Relaxed structures: In2Ga2As3Sb

In In2Ga2As3Sb, one Sb atom in 4 was replaced by Si, Ge or Sn. All runs used one cell of 32 atoms, in which the atoms and the lattice relaxed.

In2Ga2As3Sb (Fmm2), relaxed in SOGGA (VASP):
{"group": "Fmm2", "cell": {"a": 8.395, "b": 8.46, "c": 11.963}, "sites": [["As", "4a", 0, 0, 0.8642], ["As", "8b", 0.25, 0.25, 0.1342], ["Ga", "8c", 0, 0.2384, 0.7463], ["In", "8d", 0.2382, 0, 0.0048], ["Sb", "4a", 0, 0, 0.3653]]}

In2Ga2As3Sb (Fmm2), relaxed in r2SCAN+rVV10 (our DFT code):
{"group": "Fmm2", "cell": {"a": 8.416, "b": 8.461, "c": 11.996}, "sites": [["As", "4a", 0, 0, 0.1359], ["As", "8b", 0.25, 0.25, 0.3657], ["Ga", "8c", 0, 0.2385, 0.2537], ["In", "8d", 0.2382, 0, 0.9954], ["Sb", "4a", 0, 0, 0.6344]]}

In2Ga2As3Sb (Fmm2), relaxed in HSE06 (our DFT code):
{"group": "Fmm2", "cell": {"a": 8.46, "b": 8.5, "c": 12.064}, "sites": [["As", "4a", 0, 0, 0.8649], ["As", "8b", 0.25, 0.25, 0.1339], ["Ga", "8c", 0, 0.2387, 0.7463], ["In", "8d", 0.2387, 0, 0.0044], ["Sb", "4a", 0, 0, 0.3659]]}

Si substituting for Sb in In2Ga2As3Sb (Fmm2), 1 in 4, relaxed in r2SCAN (our DFT code):
{"group": "Imm2", "cell": {"a": 8.442, "b": 16.737, "c": 12.045}, "sites": [["As", "2a", 0, 0, 0.6385], ["As", "2b", 0, 0.5, 0.6355], ["As", "4d", 0, 0.2503, 0.1353], ["As", "8e", 0.246, 0.3755, 0.8685], ["As", "8e", 0.2488, 0.376, 0.3633], ["Ga", "4c", 0.2386, 0.5, 0.7546], ["Ga", "4c", 0.2439, 0.5, 0.2434], ["Ga", "8e", 0.238, 0.2492, 0.2547], ["In", "4d", 0, 0.1173, 0.4943], ["In", "4d", 0, 0.1312, 0.9919], ["In", "4d", 0, 0.3792, 0.0061], ["In", "4d", 0, 0.3802, 0.4941], ["Sb", "2a", 0, 0, 0.1338], ["Sb", "4d", 0, 0.2493, 0.6347], ["Si", "2b", 0, 0.5, 0.1373]]}

Si substituting for Sb in In2Ga2As3Sb (Fmm2), 1 in 4, relaxed in PBEsol (our DFT code):
{"group": "Imm2", "cell": {"a": 8.42, "b": 16.671, "c": 12.003}, "sites": [["As", "2a", 0, 0, 0.6389], ["As", "2b", 0, 0.5, 0.6354], ["As", "4d", 0, 0.2503, 0.135], ["As", "8e", 0.2456, 0.3755, 0.8688], ["As", "8e", 0.2488, 0.3761, 0.3633], ["Ga", "4c", 0.2386, 0.5, 0.7547], ["Ga", "4c", 0.2439, 0.5, 0.2433], ["Ga", "8e", 0.2379, 0.2492, 0.2547], ["In", "4d", 0, 0.1171, 0.494], ["In", "4d", 0, 0.1312, 0.9918], ["In", "4d", 0, 0.3791, 0.0061], ["In", "4d", 0, 0.3802, 0.494], ["Sb", "2a", 0, 0, 0.134], ["Sb", "4d", 0, 0.2491, 0.6348], ["Si", "2b", 0, 0.5, 0.1373]]}

Si substituting for Sb in In2Ga2As3Sb (Fmm2), 1 in 4, relaxed in SOGGA (VASP):
{"group": "Imm2", "cell": {"a": 8.394, "b": 16.608, "c": 11.962}, "sites": [["As", "2a", 0, 0, 0.6391], ["As", "2b", 0, 0.5, 0.6355], ["As", "4d", 0, 0.2503, 0.135], ["As", "8e", 0.2454, 0.3754, 0.8688], ["As", "8e", 0.2489, 0.3762, 0.3631], ["Ga", "4c", 0.2384, 0.5, 0.7548], ["Ga", "4c", 0.2439, 0.5, 0.2433], ["Ga", "8e", 0.2378, 0.2492, 0.2547], ["In", "4d", 0, 0.1169, 0.4938], ["In", "4d", 0, 0.1312, 0.9917], ["In", "4d", 0, 0.3792, 0.0063], ["In", "4d", 0, 0.3802, 0.4939], ["Sb", "2a", 0, 0, 0.1342], ["Sb", "4d", 0, 0.2491, 0.6348], ["Si", "2b", 0, 0.5, 0.1376]]}

Si substituting for Sb in In2Ga2As3Sb (Fmm2), 1 in 4, relaxed in r2SCAN+rVV10 (our DFT code):
{"group": "Imm2", "cell": {"a": 8.407, "b": 16.658, "c": 11.998}, "sites": [["As", "2a", 0, 0, 0.6388], ["As", "2b", 0, 0.5, 0.6356], ["As", "4d", 0, 0.2503, 0.1353], ["As", "8e", 0.2458, 0.3755, 0.8685], ["As", "8e", 0.2488, 0.3761, 0.3632], ["Ga", "4c", 0.2385, 0.5, 0.7547], ["Ga", "4c", 0.244, 0.5, 0.2434], ["Ga", "8e", 0.2379, 0.2492, 0.2547], ["In", "4d", 0, 0.1172, 0.4942], ["In", "4d", 0, 0.1313, 0.9918], ["In", "4d", 0, 0.3791, 0.0061], ["In", "4d", 0, 0.3803, 0.4941], ["Sb", "2a", 0, 0, 0.1339], ["Sb", "4d", 0, 0.2493, 0.6347], ["Si", "2b", 0, 0.5, 0.1374]]}

Si substituting for Sb in In2Ga2As3Sb (Fmm2), 1 in 4, relaxed in HSE06 (our DFT code):
{"group": "Imm2", "cell": {"a": 8.436, "b": 16.793, "c": 12.056}, "sites": [["As", "2a", 0, 0, 0.6375], ["As", "2b", 0, 0.5, 0.6345], ["As", "4d", 0, 0.2503, 0.1345], ["As", "8e", 0.246, 0.3755, 0.8685], ["As", "8e", 0.2488, 0.3759, 0.3634], ["Ga", "4c", 0.2386, 0.5, 0.7551], ["Ga", "4c", 0.244, 0.5, 0.2441], ["Ga", "8e", 0.2381, 0.2492, 0.2547], ["In", "4d", 0, 0.1176, 0.4946], ["In", "4d", 0, 0.1309, 0.9926], ["In", "4d", 0, 0.3789, 0.0065], ["In", "4d", 0, 0.38, 0.4945], ["Sb", "2a", 0, 0, 0.1333], ["Sb", "4d", 0, 0.2493, 0.6342], ["Si", "2b", 0, 0.5, 0.1361]]}

Ge substituting for Sb in In2Ga2As3Sb (Fmm2), 1 in 4, relaxed in r2SCAN (our DFT code):
{"group": "Imm2", "cell": {"a": 8.453, "b": 16.75, "c": 12.057}, "sites": [["As", "2a", 0, 0, 0.638], ["As", "2b", 0, 0.5, 0.6354], ["As", "4d", 0, 0.2508, 0.1355], ["As", "8e", 0.2468, 0.3755, 0.8679], ["As", "8e", 0.2491, 0.3757, 0.3639], ["Ga", "4c", 0.2387, 0.5, 0.7543], ["Ga", "4c", 0.2469, 0.5, 0.2451], ["Ga", "8e", 0.2381, 0.2494, 0.2545], ["Ge", "2b", 0, 0.5, 0.1378], ["In", "4d", 0, 0.1175, 0.4944], ["In", "4d", 0, 0.1316, 0.9925], ["In", "4d", 0, 0.3782, 0.004], ["In", "4d", 0, 0.3802, 0.4944], ["Sb", "2a", 0, 0, 0.1337], ["Sb", "4d", 0, 0.2493, 0.6347]]}

Ge substituting for Sb in In2Ga2As3Sb (Fmm2), 1 in 4, relaxed in PBEsol (our DFT code):
{"group": "Imm2", "cell": {"a": 8.432, "b": 16.682, "c": 12.025}, "sites": [["As", "2a", 0, 0, 0.3646], ["As", "2b", 0, 0.5, 0.3617], ["As", "4d", 0, 0.2492, 0.8646], ["As", "8e", 0.2466, 0.1246, 0.1319], ["As", "8e", 0.2492, 0.1241, 0.636], ["Ga", "4c", 0.2387, 0, 0.2457], ["Ga", "4c", 0.2471, 0, 0.7548], ["Ga", "8e", 0.2381, 0.2506, 0.7455], ["Ge", "2a", 0, 0, 0.862], ["In", "4d", 0, 0.1198, 0.5058], ["In", "4d", 0, 0.1219, 0.9963], ["In", "4d", 0, 0.3684, 0.0076], ["In", "4d", 0, 0.3827, 0.5059], ["Sb", "2b", 0, 0.5, 0.8662], ["Sb", "4d", 0, 0.2508, 0.3652]]}

Ge substituting for Sb in In2Ga2As3Sb (Fmm2), 1 in 4, relaxed in SOGGA (VASP):
{"group": "Imm2", "cell": {"a": 8.402, "b": 16.608, "c": 11.984}, "sites": [["As", "2a", 0, 0, 0.6386], ["As", "2b", 0, 0.5, 0.6355], ["As", "4d", 0, 0.2508, 0.1354], ["As", "8e", 0.2464, 0.3754, 0.868], ["As", "8e", 0.2492, 0.376, 0.3639], ["Ga", "4c", 0.2386, 0.5, 0.7543], ["Ga", "4c", 0.2471, 0.5, 0.2451], ["Ga", "8e", 0.238, 0.2494, 0.2545], ["Ge", "2b", 0, 0.5, 0.1384], ["In", "4d", 0, 0.1172, 0.4939], ["In", "4d", 0, 0.1317, 0.9924], ["In", "4d", 0, 0.3783, 0.0039], ["In", "4d", 0, 0.3803, 0.4941], ["Sb", "2a", 0, 0, 0.134], ["Sb", "4d", 0, 0.2491, 0.6348]]}

Ge substituting for Sb in In2Ga2As3Sb (Fmm2), 1 in 4, relaxed in r2SCAN+rVV10 (our DFT code):
{"group": "Imm2", "cell": {"a": 8.417, "b": 16.669, "c": 12.01}, "sites": [["As", "2a", 0, 0, 0.3644], ["As", "2b", 0, 0.5, 0.3617], ["As", "4d", 0, 0.2492, 0.8645], ["As", "8e", 0.2467, 0.1246, 0.1321], ["As", "8e", 0.2491, 0.1242, 0.6362], ["Ga", "4c", 0.2386, 0, 0.2457], ["Ga", "4c", 0.247, 0, 0.7549], ["Ga", "8e", 0.2381, 0.2506, 0.7455], ["Ge", "2a", 0, 0, 0.862], ["In", "4d", 0, 0.1197, 0.5057], ["In", "4d", 0, 0.1218, 0.996], ["In", "4d", 0, 0.3684, 0.0076], ["In", "4d", 0, 0.3826, 0.5057], ["Sb", "2b", 0, 0.5, 0.8663], ["Sb", "4d", 0, 0.2507, 0.3653]]}

Sn substituting for Sb in In2Ga2As3Sb (Fmm2), 1 in 4, relaxed in r2SCAN (our DFT code):
{"group": "Imm2", "cell": {"a": 8.5, "b": 16.778, "c": 12.141}, "sites": [["As", "2a", 0, 0, 0.6376], ["As", "2b", 0, 0.5, 0.6357], ["As", "4d", 0, 0.2531, 0.1363], ["As", "8e", 0.2487, 0.125, 0.8673], ["As", "8e", 0.249, 0.1254, 0.3648], ["Ga", "4c", 0.2392, 0.5, 0.7529], ["Ga", "4c", 0.2409, 0, 0.7525], ["Ga", "8e", 0.2383, 0.251, 0.2536], ["In", "4d", 0, 0.1183, 0.4953], ["In", "4d", 0, 0.1331, 0.9961], ["In", "4d", 0, 0.3735, 0.9928], ["In", "4d", 0, 0.3803, 0.4951], ["Sb", "2a", 0, 0, 0.1336], ["Sb", "4d", 0, 0.2495, 0.635], ["Sn", "2b", 0, 0.5, 0.1384]]}

Sn substituting for Sb in In2Ga2As3Sb (Fmm2), 1 in 4, relaxed in PBEsol (our DFT code):
{"group": "Imm2", "cell": {"a": 8.483, "b": 16.727, "c": 12.089}, "sites": [["As", "2a", 0, 0, 0.3644], ["As", "2b", 0, 0.5, 0.3624], ["As", "4d", 0, 0.2466, 0.864], ["As", "8e", 0.2486, 0.3752, 0.1325], ["As", "8e", 0.2489, 0.3746, 0.6351], ["Ga", "4c", 0.2393, 0, 0.247], ["Ga", "4c", 0.2407, 0.5, 0.2474], ["Ga", "8e", 0.2382, 0.2489, 0.7464], ["In", "4d", 0, 0.1196, 0.505], ["In", "4d", 0, 0.1264, 0.0074], ["In", "4d", 0, 0.3667, 0.0038], ["In", "4d", 0, 0.3818, 0.5049], ["Sb", "2b", 0, 0.5, 0.8665], ["Sb", "4d", 0, 0.2505, 0.3649], ["Sn", "2a", 0, 0, 0.8615]]}

Sn substituting for Sb in In2Ga2As3Sb (Fmm2), 1 in 4, relaxed in SOGGA (VASP):
{"group": "Imm2", "cell": {"a": 8.453, "b": 16.661, "c": 12.046}, "sites": [["As", "2a", 0, 0, 0.3643], ["As", "2b", 0, 0.5, 0.3623], ["As", "4d", 0, 0.2463, 0.8639], ["As", "8e", 0.2484, 0.3752, 0.1326], ["As", "8e", 0.2489, 0.3746, 0.6352], ["Ga", "4c", 0.2392, 0, 0.247], ["Ga", "4c", 0.2405, 0.5, 0.2474], ["Ga", "8e", 0.238, 0.2489, 0.7464], ["In", "4d", 0, 0.1195, 0.5052], ["In", "4d", 0, 0.1263, 0.0075], ["In", "4d", 0, 0.3665, 0.0036], ["In", "4d", 0, 0.3818, 0.5049], ["Sb", "2b", 0, 0.5, 0.8665], ["Sb", "4d", 0, 0.2505, 0.3648], ["Sn", "2a", 0, 0, 0.8612]]}

Sn substituting for Sb in In2Ga2As3Sb (Fmm2), 1 in 4, relaxed in r2SCAN+rVV10 (our DFT code):
{"group": "Imm2", "cell": {"a": 8.463, "b": 16.696, "c": 12.093}, "sites": [["As", "2a", 0, 0, 0.6377], ["As", "2b", 0, 0.5, 0.6358], ["As", "4d", 0, 0.2533, 0.1363], ["As", "8e", 0.2486, 0.1249, 0.8673], ["As", "8e", 0.2489, 0.1254, 0.3647], ["Ga", "4c", 0.2392, 0.5, 0.753], ["Ga", "4c", 0.2408, 0, 0.7526], ["Ga", "8e", 0.2382, 0.251, 0.2536], ["In", "4d", 0, 0.1182, 0.4952], ["In", "4d", 0, 0.1332, 0.9962], ["In", "4d", 0, 0.3736, 0.9928], ["In", "4d", 0, 0.3804, 0.495], ["Sb", "2a", 0, 0, 0.1336], ["Sb", "4d", 0, 0.2495, 0.635], ["Sn", "2b", 0, 0.5, 0.1385]]}

Sn substituting for Sb in In2Ga2As3Sb (Fmm2), 1 in 4, relaxed in HSE06 (our DFT code):
{"group": "Imm2", "cell": {"a": 8.519, "b": 16.771, "c": 12.158}, "sites": [["As", "2a", 0, 0, 0.6371], ["As", "2b", 0, 0.5, 0.635], ["As", "4d", 0, 0.2537, 0.136], ["As", "8e", 0.2484, 0.1253, 0.365], ["As", "8e", 0.2486, 0.125, 0.868], ["Ga", "4c", 0.2394, 0.5, 0.7525], ["Ga", "4c", 0.2403, 0, 0.7525], ["Ga", "8e", 0.2387, 0.2512, 0.2537], ["In", "4d", 0, 0.1185, 0.4955], ["In", "4d", 0, 0.1331, 0.9961], ["In", "4d", 0, 0.3738, 0.9915], ["In", "4d", 0, 0.3802, 0.4952], ["Sb", "2a", 0, 0, 0.1333], ["Sb", "4d", 0, 0.2495, 0.6348], ["Sn", "2b", 0, 0.5, 0.1393]]}
